HfZrLiCuSn4 (Pmm2)

This crystal was modelled from HfZrCu2Sn4 (P4mm) by making a 1 + 1 superlattice of Cu and Ag (100) planes, then replacing Ag by Li.

Structure relaxed by r2SCAN in the program VASP. Relaxed separately: PBEsol (VASP) and the machine-learned potential MACE-MPA-0.

Computing times, on virtual CPUs of a shared Intel Xeon server
Method | k-points | One run
r2SCAN (VASP) | 10×10×4 | not given
r2SCAN (GPAW) | 10×10×4 | 5.3 min on 8 CPUs
PBEsol (VASP) | 10×10×4 | not given
MACE-MPA-0 | n/a | under 1 s on 1 CPU
One run is the wall time to compute the 8-atom cell from scratch, at fixed geometry with those k-points, plus any analysis of its bands, orbitals and charges, which differs between methods.

The density of states is a broadened average over interpolated bands, and can be 20% or more from the value at the Fermi level itself.

The crystal is orthorhombic (Pmm2). Its primitive cell in JSON:
{"lattice_angstrom": [[-4.1441, 0.0, 0.0], [0.0, 0.0, -4.1615], [0.0, -9.3477, 0.0]], "species": ["Li", "Cu", "Zr", "Sn", "Sn", "Sn", "Sn", "Hf"], "fractional": [[0.0, 0.5, 0.2453], [0.5, 0.0, 0.2433], [0.5, 0.5, 0.5012], [0.0, 0.0, 0.418], [0.5, 0.5, 0.0726], [0.0, 0.5, 0.7492], [0.5, 0.0, 0.7494], [0.0, 0.0, 0.9955]]}

At 0 K, MACE-MPA-0 finds no imaginary vibration in a supercell of 32 atoms.

Formation energy (eV/atom): r2SCAN gives −0.320, PBEsol gives −0.378, MACE-MPA-0 gives −0.308
Volume per atom (Å³): r2SCAN gives 20.15, PBEsol gives 19.63, MACE-MPA-0 gives 20.34
Bulk modulus (GPa): MACE-MPA-0 gives 92
Density of states at E_F (states/eV per atom): r2SCAN gives 0.45, PBEsol gives 0.48

It has no band gap in r2SCAN, and the states at the Fermi level are mainly Sn p, Zr d and Hf d.